Relaxed structures: SrHfO3

In SrHfO3 at 5 GPa, every Hf atom was replaced by Zr, Nb or Sn. Each began in the structure of SrHfO3, and the atoms and the lattice relaxed at 5 GPa within its symmetry.

SrHfO3 (Pm-3m), at 5 GPa, relaxed in PBE:
{"group": "Pm-3m", "cell": {"a": 4.11}, "sites": [["Hf", "1a", 0, 0, 0], ["O", "3d", 0, 0, 0.5], ["Sr", "1b", 0.5, 0.5, 0.5]]}

SrNbO3 (Pm-3m), at 5 GPa, relaxed in PBE:
{"group": "Pm-3m", "cell": {"a": 4.026}, "sites": [["Nb", "1a", 0, 0, 0], ["O", "3d", 0, 0, 0.5], ["Sr", "1b", 0.5, 0.5, 0.5]]}

SrSnO3 (Pm-3m), at 5 GPa, relaxed in PBE (doubtful):
{"group": "Pm-3m", "cell": {"a": 4.063}, "sites": [["O", "3d", 0, 0, 0.5], ["Sn", "1a", 0, 0, 0], ["Sr", "1b", 0.5, 0.5, 0.5]]}
